Ca6Si2O (Fm-3m)

Ca6Si2O was built from Ca6Sn2O (Fm-3m) by replacing Sn by Si.

How was it computed?
VASP relaxed the cell in HSE06, with PBE PAW potentials (O, Si, Ca_sv), a 520 eV cutoff, Gaussian smearing of 0.02 eV, 25% exact exchange screened at 0.2 1/Å, and energies, forces and stresses corrected to twice the k-points along each axis by r2SCAN's change. A copy was also relaxed with r2SCAN (VASP) and the machine-learned potential SevenNet-l3i5.

Computing times, on virtual CPUs of a shared Intel Xeon server
Method | k-points | One run
HSE06 (VASP) | 2×2×2 | not given
r2SCAN (VASP) | 4×4×4 | not given
TASK (GPAW) | 4×4×4 | 3.5 min on 2 CPUs
r2SCANh (VASP) | 2×2×2 | not given
SevenNet-l3i5 | n/a | under 1 s on 1 CPU
One run is the wall time to compute the 9-atom cell from scratch, at fixed geometry with those k-points, plus any analysis of its bands, orbitals and charges, which differs between methods. Semilocal runs correct the energies, forces and stresses of HSE06 (VASP) for a coarse k-mesh, and a single run's time leaves them out.

A machine-learned potential finds that this structure, once disturbed, distorts and gains at least 18 meV per atom. The HSE06 k-mesh is coarse, which can put its gap about 0.1 eV off.

Where are the atoms?
data_Ca6Si2O
_symmetry_space_group_name_H-M 'Fm-3m'
_symmetry_Int_Tables_number 225
_cell_length_a 9.563
_cell_length_b 9.563
_cell_length_c 9.563
_cell_angle_alpha 90
_cell_angle_beta 90
_cell_angle_gamma 90
loop_
_atom_site_label
_atom_site_fract_x
_atom_site_fract_y
_atom_site_fract_z
O1 0 0 0
Ca1 0 0 0.2462
Si1 0.25 0.25 0.25

What does the calculation predict?
Band gap (eV): HSE06 gives 0.76, r2SCAN gives 0.47
Formation energy (eV/atom): HSE06 gives −0.918, r2SCAN gives −1.003, SevenNet-l3i5 gives −0.877
Volume per atom (Å³): HSE06 gives 24.29, r2SCAN gives 24.23, SevenNet-l3i5 gives 24.33
Bulk modulus (GPa): SevenNet-l3i5 gives 44

In HSE06 the gap is indirect; the conduction edge is mainly Ca d. SG4 typically makes a semiconductor's gap 1.2 eV too narrow. SG4 in the program VASP disagrees on the band gap, giving 0.14 eV. PBEsol in the program VASP disagrees on the band gap, giving 0.14 eV.

What is known of its stability?
At 0 K, HSE06 finds it unstable, with imaginary vibration at the zone centre (down to 67i cm⁻¹).